Relaxed structures: V2TiZr2N5

A uniaxial stress strained V2TiZr2N5 along [0001]. Positive strain is tensile. The atoms and the rest of the lattice relaxed, so that the only stress is the imposed one.

V2TiZr2N5 (R3m), relaxed in SG4 (VASP):
{"group": "R3m", "cell": {"a": 3.057, "c": 36.798}, "sites": [["N", "3a", 0, 0, 0.0039], ["N", "3a", 0, 0, 0.2021], ["N", "3a", 0, 0, 0.4011], ["N", "3a", 0, 0, 0.5966], ["N", "3a", 0, 0, 0.7958], ["Ti", "3a", 0, 0, 0.7034], ["V", "3a", 0, 0, 0.0984], ["V", "3a", 0, 0, 0.8997], ["Zr", "3a", 0, 0, 0.2997], ["Zr", "3a", 0, 0, 0.4991]]}

V2TiZr2N5 (R3m), -1.5% uniaxial strain along [0001], relaxed in r2SCAN (VASP):
{"group": "R3m", "cell": {"a": 3.108, "c": 36.424}, "sites": [["N", "3a", 0, 0, 0.2035], ["N", "3a", 0, 0, 0.4029], ["N", "3a", 0, 0, 0.5992], ["N", "3a", 0, 0, 0.7984], ["N", "3a", 0, 0, 0.9967], ["Ti", "3a", 0, 0, 0.2958], ["V", "3a", 0, 0, 0.1], ["V", "3a", 0, 0, 0.9021], ["Zr", "3a", 0, 0, 0.5008], ["Zr", "3a", 0, 0, 0.7008]]}

V2TiZr2N5 (R3m), -1.5% uniaxial strain along [0001], relaxed in PBEsol (VASP):
{"group": "R3m", "cell": {"a": 3.076, "c": 36.292}, "sites": [["N", "3a", 0, 0, 0.2041], ["N", "3a", 0, 0, 0.4033], ["N", "3a", 0, 0, 0.5989], ["N", "3a", 0, 0, 0.798], ["N", "3a", 0, 0, 0.9963], ["Ti", "3a", 0, 0, 0.2962], ["V", "3a", 0, 0, 0.1002], ["V", "3a", 0, 0, 0.9018], ["Zr", "3a", 0, 0, 0.5009], ["Zr", "3a", 0, 0, 0.7005]]}

V2TiZr2N5 (R3m), -1.5% uniaxial strain along [0001], relaxed in SG4 (VASP):
{"group": "R3m", "cell": {"a": 3.074, "c": 36.247}, "sites": [["N", "3a", 0, 0, 0.204], ["N", "3a", 0, 0, 0.4033], ["N", "3a", 0, 0, 0.5989], ["N", "3a", 0, 0, 0.798], ["N", "3a", 0, 0, 0.9963], ["Ti", "3a", 0, 0, 0.2962], ["V", "3a", 0, 0, 0.1002], ["V", "3a", 0, 0, 0.9018], ["Zr", "3a", 0, 0, 0.5009], ["Zr", "3a", 0, 0, 0.7005]]}

V2TiZr2N5 (R3m), -0.75% uniaxial strain along [0001], relaxed in r2SCAN (VASP):
{"group": "R3m", "cell": {"a": 3.1, "c": 36.702}, "sites": [["N", "3a", 0, 0, 0.0034], ["N", "3a", 0, 0, 0.2016], ["N", "3a", 0, 0, 0.4008], ["N", "3a", 0, 0, 0.5971], ["N", "3a", 0, 0, 0.7964], ["Ti", "3a", 0, 0, 0.7041], ["V", "3a", 0, 0, 0.0981], ["V", "3a", 0, 0, 0.9], ["Zr", "3a", 0, 0, 0.2993], ["Zr", "3a", 0, 0, 0.4992]]}

V2TiZr2N5 (R3m), -0.75% uniaxial strain along [0001], relaxed in PBEsol (VASP):
{"group": "R3m", "cell": {"a": 3.067, "c": 36.568}, "sites": [["N", "3a", 0, 0, 0.2041], ["N", "3a", 0, 0, 0.4034], ["N", "3a", 0, 0, 0.5989], ["N", "3a", 0, 0, 0.7979], ["N", "3a", 0, 0, 0.9962], ["Ti", "3a", 0, 0, 0.2964], ["V", "3a", 0, 0, 0.1002], ["V", "3a", 0, 0, 0.9017], ["Zr", "3a", 0, 0, 0.5009], ["Zr", "3a", 0, 0, 0.7004]]}

V2TiZr2N5 (R3m), -0.75% uniaxial strain along [0001], relaxed in SG4 (VASP):
{"group": "R3m", "cell": {"a": 3.066, "c": 36.523}, "sites": [["N", "3a", 0, 0, 0.0038], ["N", "3a", 0, 0, 0.2021], ["N", "3a", 0, 0, 0.4011], ["N", "3a", 0, 0, 0.5967], ["N", "3a", 0, 0, 0.7959], ["Ti", "3a", 0, 0, 0.7036], ["V", "3a", 0, 0, 0.0983], ["V", "3a", 0, 0, 0.8997], ["Zr", "3a", 0, 0, 0.2996], ["Zr", "3a", 0, 0, 0.4991]]}

V2TiZr2N5 (R3m), +0.75% uniaxial strain along [0001], relaxed in r2SCAN (VASP):
{"group": "R3m", "cell": {"a": 3.083, "c": 37.256}, "sites": [["N", "3a", 0, 0, 0.2037], ["N", "3a", 0, 0, 0.403], ["N", "3a", 0, 0, 0.5991], ["N", "3a", 0, 0, 0.7982], ["N", "3a", 0, 0, 0.9964], ["Ti", "3a", 0, 0, 0.2964], ["V", "3a", 0, 0, 0.1002], ["V", "3a", 0, 0, 0.9016], ["Zr", "3a", 0, 0, 0.5008], ["Zr", "3a", 0, 0, 0.7005]]}

V2TiZr2N5 (R3m), +0.75% uniaxial strain along [0001], relaxed in PBEsol (VASP):
{"group": "R3m", "cell": {"a": 3.051, "c": 37.121}, "sites": [["N", "3a", 0, 0, 0.004], ["N", "3a", 0, 0, 0.2022], ["N", "3a", 0, 0, 0.4012], ["N", "3a", 0, 0, 0.5965], ["N", "3a", 0, 0, 0.7957], ["Ti", "3a", 0, 0, 0.7032], ["V", "3a", 0, 0, 0.0985], ["V", "3a", 0, 0, 0.8996], ["Zr", "3a", 0, 0, 0.2998], ["Zr", "3a", 0, 0, 0.4991]]}

V2TiZr2N5 (R3m), +0.75% uniaxial strain along [0001], relaxed in SG4 (VASP):
{"group": "R3m", "cell": {"a": 3.049, "c": 37.075}, "sites": [["N", "3a", 0, 0, 0.004], ["N", "3a", 0, 0, 0.2022], ["N", "3a", 0, 0, 0.4012], ["N", "3a", 0, 0, 0.5966], ["N", "3a", 0, 0, 0.7958], ["Ti", "3a", 0, 0, 0.7032], ["V", "3a", 0, 0, 0.0986], ["V", "3a", 0, 0, 0.8996], ["Zr", "3a", 0, 0, 0.2998], ["Zr", "3a", 0, 0, 0.4991]]}

V2TiZr2N5 (R3m), +1.5% uniaxial strain along [0001], relaxed in r2SCAN (VASP):
{"group": "R3m", "cell": {"a": 3.075, "c": 37.534}, "sites": [["N", "3a", 0, 0, 0.2038], ["N", "3a", 0, 0, 0.4031], ["N", "3a", 0, 0, 0.5991], ["N", "3a", 0, 0, 0.7982], ["N", "3a", 0, 0, 0.9963], ["Ti", "3a", 0, 0, 0.2966], ["V", "3a", 0, 0, 0.1003], ["V", "3a", 0, 0, 0.9015], ["Zr", "3a", 0, 0, 0.5008], ["Zr", "3a", 0, 0, 0.7003]]}

V2TiZr2N5 (R3m), +1.5% uniaxial strain along [0001], relaxed in PBEsol (VASP):
{"group": "R3m", "cell": {"a": 3.043, "c": 37.397}, "sites": [["N", "3a", 0, 0, 0.0041], ["N", "3a", 0, 0, 0.2023], ["N", "3a", 0, 0, 0.4012], ["N", "3a", 0, 0, 0.5965], ["N", "3a", 0, 0, 0.7957], ["Ti", "3a", 0, 0, 0.7031], ["V", "3a", 0, 0, 0.0986], ["V", "3a", 0, 0, 0.8995], ["Zr", "3a", 0, 0, 0.2999], ["Zr", "3a", 0, 0, 0.4992]]}

V2TiZr2N5 (R3m), +1.5% uniaxial strain along [0001], relaxed in SG4 (VASP):
{"group": "R3m", "cell": {"a": 3.042, "c": 37.351}, "sites": [["N", "3a", 0, 0, 0.2043], ["N", "3a", 0, 0, 0.4035], ["N", "3a", 0, 0, 0.5988], ["N", "3a", 0, 0, 0.7977], ["N", "3a", 0, 0, 0.996], ["Ti", "3a", 0, 0, 0.2969], ["V", "3a", 0, 0, 0.1005], ["V", "3a", 0, 0, 0.9014], ["Zr", "3a", 0, 0, 0.5008], ["Zr", "3a", 0, 0, 0.7001]]}

V2TiZr2N5 (R3m), +1.5% uniaxial strain along [0001], other dimensions held, relaxed in r2SCAN (VASP):
{"group": "R3m", "cell": {"a": 3.092, "c": 37.534}, "sites": [["N", "3a", 0, 0, 0.0035], ["N", "3a", 0, 0, 0.2017], ["N", "3a", 0, 0, 0.4008], ["N", "3a", 0, 0, 0.597], ["N", "3a", 0, 0, 0.7964], ["Ti", "3a", 0, 0, 0.7036], ["V", "3a", 0, 0, 0.0984], ["V", "3a", 0, 0, 0.8998], ["Zr", "3a", 0, 0, 0.2995], ["Zr", "3a", 0, 0, 0.4992]]}

V2TiZr2N5 (R3m), +1.5% uniaxial strain along [0001], other dimensions held, relaxed in PBEsol (VASP):
{"group": "R3m", "cell": {"a": 3.059, "c": 37.397}, "sites": [["N", "3a", 0, 0, 0.004], ["N", "3a", 0, 0, 0.2022], ["N", "3a", 0, 0, 0.4012], ["N", "3a", 0, 0, 0.5966], ["N", "3a", 0, 0, 0.7958], ["Ti", "3a", 0, 0, 0.7032], ["V", "3a", 0, 0, 0.0986], ["V", "3a", 0, 0, 0.8995], ["Zr", "3a", 0, 0, 0.2998], ["Zr", "3a", 0, 0, 0.4992]]}

V2TiZr2N5 (R3m), +1.5% uniaxial strain along [0001], other dimensions held, relaxed in SG4 (VASP):
{"group": "R3m", "cell": {"a": 3.057, "c": 37.351}, "sites": [["N", "3a", 0, 0, 0.2042], ["N", "3a", 0, 0, 0.4034], ["N", "3a", 0, 0, 0.5989], ["N", "3a", 0, 0, 0.7978], ["N", "3a", 0, 0, 0.9961], ["Ti", "3a", 0, 0, 0.2968], ["V", "3a", 0, 0, 0.1005], ["V", "3a", 0, 0, 0.9014], ["Zr", "3a", 0, 0, 0.5008], ["Zr", "3a", 0, 0, 0.7002]]}
